Computed properties of Ca3MoO6 (C2/m)

This crystal was modelled from Ba3MoO6 (C2/m) by replacing Ba by Ca.

Method
HSE06: hybrid DFT (VASP), gave the structure
r2SCAN: meta-GGA DFT (VASP), relaxed for itself
MACE-MPA-0: machine-learned potential, relaxed for itself

Computing times, on virtual CPUs of a shared Intel Xeon server
Method | k-points | One run
HSE06 (VASP) | 3×3×3 | 7.8 min on 16 CPUs
r2SCAN (VASP) | 5×5×5 | 3.1 min on 2 CPUs
r2SCAN+rVV10 (VASP) | 5×5×5 | 6.3 min on 2 CPUs
DD-RSH-CAM (VASP) | 3×3×3 | 7.4 min on 12 CPUs
HSE06+BSE (VASP) | 5×5×5 | 12 min on 16 CPUs
MACE-MPA-0 | n/a | under 1 s on 1 CPU
One run is the wall time to compute the 10-atom cell from scratch, at fixed geometry with those k-points, plus any analysis of its bands, orbitals and charges, which differs between methods. One run of DD-RSH-CAM (VASP) leaves out the run for its permittivity. Semilocal runs correct the energies, forces and stresses of HSE06 (VASP) for a coarse k-mesh, and a single run's time leaves them out. The time of a method with +BSE in its name includes its semilocal bands and screening, but not the run whose gap it borrows.

A machine-learned potential finds that this structure, once disturbed, distorts and gains at least 30 meV per atom. The HSE06 k-mesh is coarse, which can put its gap about 0.05 eV off.

Properties
Band gap (eV): HSE06 gives 3.79, r2SCAN gives 2.71
Formation energy (eV/atom): HSE06 gives −2.723, r2SCAN gives −2.934
Volume per atom (Å³): HSE06 gives 13.06, r2SCAN gives 13.11, MACE-MPA-0 gives 13.49
Bulk modulus (GPa): MACE-MPA-0 gives 107
Harmonic-mean electron mass (m_e): r2SCAN gives 1.241
Shear modulus (GPa): MACE-MPA-0 gives 45

In HSE06 the gap is nearly direct. The hybrid DD-RSH-CAM in the program VASP disagrees on the band gap, giving 4.83 eV. Excitons were added by the Bethe-Salpeter equation (HSE06+BSE, in VASP), on r2SCAN bands moved rigidly to the gap of HSE06. In tests, such excitons' binding energies lay 10 to 90% above those of published calculations. The ions are held still. In a polar crystal their screening weakens the real binding, at times severalfold if it is well under 1 eV. HSE06's gap is often 1 to 3 eV too narrow in a wide-gap crystal, and about 1 eV in a thin film, which puts the excitons too low by as much, and an index up to 15% too high. In HSE06+BSE, the lowest direct exciton's binding energy is 1.34 eV and the lowest bright exciton's energy is 3.05 eV. The binding energy counts from the smallest direct gap, and that exciton is dark or weak.

Stability
At 0 K, PBEsol in the program VASP finds it unstable, with imaginary vibration at the zone centre (down to 53i cm⁻¹).

Structure
The crystal is monoclinic (C2/m). Its primitive cell in extended XYZ format, in Å:
10
Lattice="4.853 -2.8562 0.0337 4.853 2.8562 0.0337 -3.1561 0 4.6899" pbc="T T T"
O 2.247 0 0.77
O 4.303 0 3.987
O 4.437 -1.334 1.661
O 2.113 1.334 3.097
O 2.113 -1.334 3.097
O 4.437 1.334 1.661
Mo 3.275 0 2.379
Ca 0 0 0
Ca 0.136 0 3.374
Ca 6.414 0 1.383

Mo has 6 O at 1.91 Å.